Relaxed structures from a DFT study of Si on Li's site in LiTaO3 (R3c)

They can include metastable forms and reference structures, such as a clean host or a free molecule. Learned potentials proposed many of the starting structures, and made any amorphous part.

A periodic cell (Li15O48SiTa16, charge +2, net moment 1 μB), relaxed in DD-RSH-CAM:
80
Lattice="5.1374 -8.8982 0 -5.1374 -8.8982 0 -5.1374 -2.9661 -9.201" pbc="T T T"
Li -2.609 -16.303 -9.191
Si 0.006 -11.859 -8.883
Ta -5.14 -14.827 -8.479
Ta -7.606 -10.392 -8.528
Ta -2.63 -10.319 -8.506
Ta -5.172 -6.018 -8.526
O -4.328 -19.625 -7.676
O -1.414 -11.705 -7.693
O -4.585 -4.242 -7.682
O -4.128 -16.116 -7.516
O -6.761 -15.064 -7.521
O -1.643 -15.059 -7.503
O -4.527 -13.296 -7.523
O -6.698 -11.701 -7.491
O -4.143 -10.624 -7.492
O -7.169 -8.904 -7.476
O -1.95 -8.845 -7.524
O -4.135 -7.168 -7.495
Li -5.134 -17.801 -6.97
Li -7.718 -13.356 -6.972
Li -2.562 -13.357 -6.95
Li -5.154 -8.901 -6.805
Ta -2.588 -16.314 -6.183
Ta -5.129 -11.901 -6.16
Ta -2.553 -7.393 -6.165
Ta 0.009 -11.857 -6.068
O -3.629 -17.606 -5.205
O -3.178 -14.8 -5.187
O -6.128 -13.156 -5.164
O -0.969 -13.187 -5.202
O -3.481 -12.121 -5.22
O -0.67 -10.353 -5.196
O -5.72 -10.34 -5.241
O -3.588 -8.685 -5.237
O -6.088 -7.67 -5.238
O -0.96 -7.636 -5.173
O -3.158 -5.845 -5.22
O -3.494 -3.145 -5.184
Li -5.121 -14.843 -4.609
Li -2.637 -10.386 -4.607
Li -7.666 -10.314 -4.609
Li -5.109 -5.99 -4.607
Ta -2.568 -13.395 -3.877
Ta -5.139 -8.896 -3.902
Ta -0.015 -8.882 -3.861
Ta -2.539 -4.429 -3.852
O -1.641 -18.022 -2.96
O -4.118 -10.201 -2.955
O -4.507 -7.356 -2.964
O -1.548 -14.668 -2.865
O -4.168 -13.57 -2.914
O 0.97 -13.598 -2.871
O -1.976 -11.814 -2.868
O 1.028 -10.174 -2.872
O 0.603 -7.402 -2.895
O -1.542 -5.721 -2.891
O -1.92 -2.91 -2.861
O -1.65 -9.096 -2.847
Li -2.603 -16.339 -2.403
Li -5.082 -11.88 -2.396
Li -2.572 -7.367 -2.424
Li -0.001 -11.873 -2.259
Ta 0.058 -14.853 -1.595
Ta -2.586 -10.43 -1.623
Ta 2.556 -10.33 -1.596
Ta 0.025 -5.912 -1.632
O -0.571 -13.352 -0.604
O -3.615 -11.685 -0.63
O 1.593 -11.617 -0.588
O -0.993 -10.615 -0.592
O 1.955 -8.81 -0.642
O -3.467 -6.183 -0.643
O 1.724 -6.174 -0.645
O -0.671 -4.313 -0.609
O -0.748 -16.399 -0.515
O -3.555 -8.931 -0.499
O -1.028 -7.271 -0.544
O -0.831 -1.338 -0.512
Li -2.527 -13.319 -0.031
Li 0.013 -8.949 -0.004
